Relaxed structures: Fe2Ga3

In Fe2Ga3, every Ga atom was replaced by Al or In. Each began in the structure of Fe2Ga3, and the atoms and the lattice relaxed within its symmetry.

Fe2Ga3 (P-3m1), spin-polarized, relaxed in PBEsol (VASP):
{"group": "P-3m1", "cell": {"a": 4.087, "c": 4.879}, "sites": [["Fe", "2d", "1/3", "2/3", 0.109], ["Ga", "1a", 0, 0, 0], ["Ga", "2d", "1/3", "2/3", 0.6193]]}

Fe2Ga3 (P-3m1), spin-polarized, relaxed in LDA (our DFT code):
{"group": "P-3m1", "cell": {"a": 4.028, "c": 4.817}, "sites": [["Fe", "2d", "1/3", "2/3", 0.1121], ["Ga", "1a", 0, 0, 0], ["Ga", "2d", "1/3", "2/3", 0.6211]]}

Fe2Al3 (P-3m1), spin-polarized, not the ground state, relaxed in LDA (our DFT code) (doubtful):
{"group": "P-3m1", "cell": {"a": 4.013, "c": 4.802}, "sites": [["Al", "1a", 0, 0, 0], ["Al", "2d", "1/3", "2/3", 0.6333], ["Fe", "2d", "1/3", "2/3", 0.1223]]}

Fe2In3 (P-3m1), spin-polarized, relaxed in LDA (our DFT code):
{"group": "P-3m1", "cell": {"a": 4.372, "c": 5.285}, "sites": [["Fe", "2d", "1/3", "2/3", 0.1059], ["In", "1a", 0, 0, 0], ["In", "2d", "1/3", "2/3", 0.6259]]}

Fe2Al3 (P-3m1), held on the lattice of Fe2Ga3, spin-polarized, relaxed in PBEsol (VASP):
{"group": "P-3m1", "cell": {"a": 4.087, "c": 4.879}, "sites": [["Al", "1a", 0, 0, 0], ["Al", "2d", "1/3", "2/3", 0.6315], ["Fe", "2d", "1/3", "2/3", 0.118]]}

Fe2Al3 (P-3m1), held on the lattice of Fe2Ga3, spin-polarized, relaxed in LDA (our DFT code) (doubtful):
{"group": "P-3m1", "cell": {"a": 4.028, "c": 4.817}, "sites": [["Al", "1a", 0, 0, 0], ["Al", "2d", "1/3", "2/3", 0.6331], ["Fe", "2d", "1/3", "2/3", 0.1212]]}
